Relaxed structures: GaTe

In GaTe, one Ga atom in 16 was replaced by Mn, Ag or Au. All runs used one cell of 32 atoms, in which the atoms and the lattice relaxed.

Mn substituting for Ga in GaTe (P63/mmc), 1 in 16, spin-polarized, relaxed in r2SCAN+D3(BJ):
{"group": "P3m1", "cell": {"a": 8.185, "c": 16.786}, "sites": [["Ga", "1a", 0, 0, 0.3194], ["Ga", "1c", "2/3", "1/3", 0.6779], ["Ga", "1c", "2/3", "1/3", 0.8226], ["Ga", "3d", 0.0017, 0.5009, 0.3227], ["Ga", "3d", 0.0027, 0.5013, 0.1777], ["Ga", "3d", 0.1669, 0.3338, 0.6783], ["Ga", "3d", 0.1669, 0.3338, 0.8229], ["Mn", "1a", 0, 0, 0.1679], ["Te", "1a", 0, 0, 0.6046], ["Te", "1a", 0, 0, 0.8964], ["Te", "1c", "2/3", "1/3", 0.1063], ["Te", "1c", "2/3", "1/3", 0.3955], ["Te", "3d", 0.0001, 0.5001, 0.6039], ["Te", "3d", 0.1663, 0.3326, 0.3963], ["Te", "3d", 0.1703, 0.3406, 0.1044], ["Te", "3d", 0.5002, 0.0004, 0.897]]}

Mn substituting for Ga in GaTe (P63/mmc), 1 in 16, spin-polarized, relaxed in rVV10:
{"group": "P3m1", "cell": {"a": 8.358, "c": 16.741}, "sites": [["Ga", "1a", 0, 0, 0.314], ["Ga", "1c", "2/3", "1/3", 0.6761], ["Ga", "1c", "2/3", "1/3", 0.8244], ["Ga", "3d", 0.001, 0.5005, 0.1772], ["Ga", "3d", 0.0023, 0.5011, 0.3257], ["Ga", "3d", 0.167, 0.334, 0.6765], ["Ga", "3d", 0.1671, 0.3341, 0.8247], ["Mn", "1a", 0, 0, 0.1622], ["Te", "1a", 0, 0, 0.6011], ["Te", "1a", 0, 0, 0.8999], ["Te", "1c", "2/3", "1/3", 0.1026], ["Te", "1c", "2/3", "1/3", 0.4], ["Te", "3d", 0.0002, 0.5001, 0.6], ["Te", "3d", 0.1645, 0.329, 0.399], ["Te", "3d", 0.1692, 0.3384, 0.1025], ["Te", "3d", 0.5002, 0.0005, 0.9009]]}

Ag substituting for Ga in GaTe (P63/mmc), 1 in 16, relaxed in r2SCAN+D3(BJ):
{"group": "P3m1", "cell": {"a": 8.215, "c": 16.634}, "sites": [["Ag", "1a", 0, 0, 0.1764], ["Ga", "1a", 0, 0, 0.3259], ["Ga", "1c", "2/3", "1/3", 0.6778], ["Ga", "1c", "2/3", "1/3", 0.824], ["Ga", "3d", 0.0071, 0.5036, 0.1731], ["Ga", "3d", 0.1668, 0.3337, 0.8244], ["Ga", "3d", 0.1669, 0.3338, 0.6784], ["Ga", "3d", 0.5007, 0.0013, 0.3196], ["Te", "1a", 0, 0, 0.6044], ["Te", "1a", 0, 0, 0.8982], ["Te", "1c", "2/3", "1/3", 0.1059], ["Te", "1c", "2/3", "1/3", 0.3951], ["Te", "3d", 0.0003, 0.5001, 0.6034], ["Te", "3d", 0.1682, 0.3364, 0.3952], ["Te", "3d", 0.1691, 0.3382, 0.1048], ["Te", "3d", 0.5002, 0.0003, 0.8986]]}

Ag substituting for Ga in GaTe (P63/mmc), 1 in 16, relaxed in rVV10:
{"group": "P3m1", "cell": {"a": 8.391, "c": 16.643}, "sites": [["Ag", "1a", 0, 0, 0.1735], ["Ga", "1a", 0, 0, 0.3262], ["Ga", "1c", "2/3", "1/3", 0.6758], ["Ga", "1c", "2/3", "1/3", 0.8251], ["Ga", "3d", 0.0076, 0.5038, 0.1721], ["Ga", "3d", 0.167, 0.334, 0.8257], ["Ga", "3d", 0.167, 0.3341, 0.6765], ["Ga", "3d", 0.5002, 0.0004, 0.322], ["Te", "1a", 0, 0, 0.601], ["Te", "1a", 0, 0, 0.9011], ["Te", "1c", "2/3", "1/3", 0.1034], ["Te", "1c", "2/3", "1/3", 0.3985], ["Te", "3d", 0.0004, 0.5002, 0.5997], ["Te", "3d", 0.1681, 0.3362, 0.3994], ["Te", "3d", 0.1692, 0.3384, 0.1014], ["Te", "3d", 0.5003, 0.0006, 0.9017]]}

Ag substituting for Ga in GaTe (P63/mmc), 1 in 16, relaxed in HSE06+D3(BJ):
{"group": "P3m1", "cell": {"a": 8.131, "c": 16.116}, "sites": [["Ag", "1a", 0, 0, 0.1779], ["Ga", "1a", 0, 0, 0.333], ["Ga", "1c", "2/3", "1/3", 0.6759], ["Ga", "1c", "2/3", "1/3", 0.8266], ["Ga", "3d", 0.0077, 0.5039, 0.1692], ["Ga", "3d", 0.167, 0.334, 0.8269], ["Ga", "3d", 0.1671, 0.3343, 0.6765], ["Ga", "3d", 0.5015, 0.003, 0.32], ["Te", "1a", 0, 0, 0.6002], ["Te", "1a", 0, 0, 0.9028], ["Te", "1c", "2/3", "1/3", 0.1008], ["Te", "1c", "2/3", "1/3", 0.3994], ["Te", "3d", 0.0002, 0.5001, 0.5986], ["Te", "3d", 0.1675, 0.335, 0.1002], ["Te", "3d", 0.1696, 0.3392, 0.3995], ["Te", "3d", 0.5001, 0.0003, 0.9037]]}

Au substituting for Ga in GaTe (P63/mmc), 1 in 16, relaxed in r2SCAN+D3(BJ):
{"group": "P3m1", "cell": {"a": 8.215, "c": 16.627}, "sites": [["Au", "1a", 0, 0, 0.1709], ["Ga", "1a", 0, 0, 0.3176], ["Ga", "1c", "2/3", "1/3", 0.6778], ["Ga", "1c", "2/3", "1/3", 0.8241], ["Ga", "3d", 0.0039, 0.502, 0.1753], ["Ga", "3d", 0.1668, 0.3336, 0.8243], ["Ga", "3d", 0.1669, 0.3338, 0.6783], ["Ga", "3d", 0.5005, 0.0011, 0.3215], ["Te", "1a", 0, 0, 0.6043], ["Te", "1a", 0, 0, 0.8982], ["Te", "1c", "2/3", "1/3", 0.1056], ["Te", "1c", "2/3", "1/3", 0.3966], ["Te", "3d", 0.0003, 0.5001, 0.6034], ["Te", "3d", 0.1658, 0.3316, 0.394], ["Te", "3d", 0.1707, 0.3414, 0.1062], ["Te", "3d", 0.5001, 0.0002, 0.8987]]}

Au substituting for Ga in GaTe (P63/mmc), 1 in 16, relaxed in rVV10:
{"group": "P3m1", "cell": {"a": 8.39, "c": 16.64}, "sites": [["Au", "1a", 0, 0, 0.1696], ["Ga", "1a", 0, 0, 0.3196], ["Ga", "1c", "2/3", "1/3", 0.6758], ["Ga", "1c", "2/3", "1/3", 0.8252], ["Ga", "3d", 0.0049, 0.5025, 0.1741], ["Ga", "3d", 0.1669, 0.3338, 0.8256], ["Ga", "3d", 0.167, 0.3341, 0.6764], ["Ga", "3d", 0.5001, 0.0002, 0.3236], ["Te", "1a", 0, 0, 0.6009], ["Te", "1a", 0, 0, 0.901], ["Te", "1c", "2/3", "1/3", 0.1031], ["Te", "1c", "2/3", "1/3", 0.3998], ["Te", "3d", 0.0004, 0.5002, 0.5996], ["Te", "3d", 0.1661, 0.3322, 0.3984], ["Te", "3d", 0.1706, 0.3412, 0.1023], ["Te", "3d", 0.5002, 0.0004, 0.9017]]}

Au substituting for Ga in GaTe (P63/mmc), 1 in 16, relaxed in HSE06+D3(BJ):
{"group": "P3m1", "cell": {"a": 8.136, "c": 16.089}, "sites": [["Au", "1a", 0, 0, 0.1685], ["Ga", "1a", 0, 0, 0.3202], ["Ga", "1c", "2/3", "1/3", 0.6757], ["Ga", "1c", "2/3", "1/3", 0.8268], ["Ga", "3d", 0.0038, 0.5019, 0.1725], ["Ga", "3d", 0.167, 0.334, 0.827], ["Ga", "3d", 0.1672, 0.3343, 0.6763], ["Ga", "3d", 0.501, 0.002, 0.3231], ["Te", "1a", 0, 0, 0.6001], ["Te", "1a", 0, 0, 0.9029], ["Te", "1c", "2/3", "1/3", 0.1009], ["Te", "1c", "2/3", "1/3", 0.4014], ["Te", "3d", 0.0004, 0.5002, 0.5985], ["Te", "3d", 0.1658, 0.3315, 0.398], ["Te", "3d", 0.1706, 0.3411, 0.1018], ["Te", "3d", 0.5001, 0.0002, 0.904]]}
